Crystal record: NaCd2InSe2S2 (Fmm2)

NaCd2InSe2S2 was built from NaCd2InS4 (I-42m) by replacing 50% of the S by Se in an ordered pattern.

The geometry is from r2SCAN (our DFT code, 500 eV cutoff) under symmetry constraints. Values from the hybrid HSE06 (VASP) and PBEsol (our DFT code) follow a separate relaxation.

Computing times, on virtual CPUs of a shared AMD EPYC server
Method | k-points | One run
r2SCAN (our DFT code) | 6×6×6 | 1.9 min on 1 CPU
PBEsol (our DFT code) | 6×6×6 | 72 s on 1 CPU
r2SCAN+D4 (our DFT code) | 6×6×6 | 66 s on 1 CPU
ωB97X (VASP) | 3×3×3 | not given
HSE06 (VASP) | 3×3×3 | not given
One run is the wall time to compute the 8-atom cell from scratch, at fixed geometry with those k-points, plus any analysis of its bands, orbitals and charges, which differs between methods. Semilocal runs correct the energies, forces and stresses of ωB97X (VASP) and HSE06 (VASP) for a coarse k-mesh, and a single run's time leaves them out.

The formation energy's elemental references include the S8 molecule. The HSE06 k-mesh is coarse, which can put its gap about 0.05 eV off.

Band gap (eV): r2SCAN gives 1.69, HSE06 gives 2.21, PBEsol gives 1.16
Formation energy (eV/atom): r2SCAN gives −0.905, HSE06 gives −0.844, PBEsol gives −0.699
Volume per atom (Å³): r2SCAN gives 27.71, HSE06 gives 27.87, PBEsol gives 27.17
Mean static permittivity: r2SCAN gives 8.5
Bulk modulus (GPa): PBEsol gives 43

In r2SCAN the gap is direct; the valence edge is mainly S p and Se p. ωB97X typically makes a semiconductor's gap 4.2 eV too wide. The hybrid ωB97X in the program VASP disagrees on the band gap, giving 6.28 eV.

At 0 K, r2SCAN finds no imaginary vibration at the zone centre. Its r2SCAN energy of mixing from NaCd2InS4 and NaCd2InSe4 in the I-42m structure is +3 meV/atom.

data_NaCd2InSe2S2
_symmetry_space_group_name_H-M 'Fmm2'
_symmetry_Int_Tables_number 42
_cell_length_a 8.673
_cell_length_b 8.858
_cell_length_c 11.54
_cell_angle_alpha 90
_cell_angle_beta 90
_cell_angle_gamma 90
loop_
_atom_site_label
_atom_site_fract_x
_atom_site_fract_y
_atom_site_fract_z
Na1 0 0 0.9819
Se1 0.2577 0 0.1289
S1 0 0.2286 0.3744
Cd1 0.25 0.25 0.2563
In1 0 0 0.4989